Crystal record: LiAu2SbI6 (P4/m)

LiAu2SbI6 was modelled from LiAg2SbI6 (P4/m; itself made from CsSnI3 by substitution) by replacing Ag by Au.

Structure relaxed by PBE in the program VASP. Also run on that structure: the hybrid HSE06 (VASP). Relaxed separately: the machine-learned potential SevenNet-l3i5+D3(BJ).

Computing times, on virtual CPUs of a shared server
Method | k-points | One run
PBE (VASP) | 3×3×5 | not given
MS2 (GPAW) | 3×3×5 | 4.9 min on 2 CPUs
HSE06 (VASP) | 2×2×3 | not given
SevenNet-l3i5+D3(BJ) | n/a | under 1 s on 1 CPU
One run is the wall time to compute the 10-atom cell from scratch, at fixed geometry with those k-points, plus any analysis of its bands, orbitals and charges, which differs between methods.

A machine-learned potential finds that this structure, once disturbed, distorts and gains at least 348 meV per atom. The HSE06 k-mesh misses a band edge, which was reached by a step of 0.32 eV along the PBE bands. Spin-orbit coupling is left out of the properties listed below, though the crystal holds I. The formation energy's elemental references include the I2 molecule. A review of the runs doubts the band gap from HSE06 (VASP), as the step to a band edge, which was taken from another method's bands, may not hold here.

The crystal is tetragonal (P4/m). Its primitive cell in fractional coordinates:
a, b, c = 8.413, 8.413, 5.436 Å; α, β, γ = 90°, 90°, 90°
Li 0 0 0.5
Au 0 0.5 0
Au 0.5 0 0
Sb 0.5 0.5 0.5
I 0.8357 0.6431 0.5
I 0.6431 0.1643 0.5
I 0.5 0.5 0
I 0 0 0
I 0.1643 0.3569 0.5
I 0.3569 0.8357 0.5

Li has 6 I at 2.72 to 3.31 Å; Sb has 6 I at 2.72 to 3.07 Å; Au has 4 I at 3.28 Å.

Property | PBE | HSE06 | SevenNet-l3i5+D3(BJ)
Band gap (eV) | 0.19 | 1.07 | n/a
Formation energy (eV/atom) | −0.115 | n/a | −0.270
Volume per atom (Å³) | 38.47 | n/a | 34.35
Highest TO phonon at Γ (cm⁻¹) | 329 | n/a | 282

The PBE gap is so narrow that the bands may be crossed or inverted.

At 0 K, PBE finds it unstable, with imaginary vibration at the zone centre (down to 82i cm⁻¹).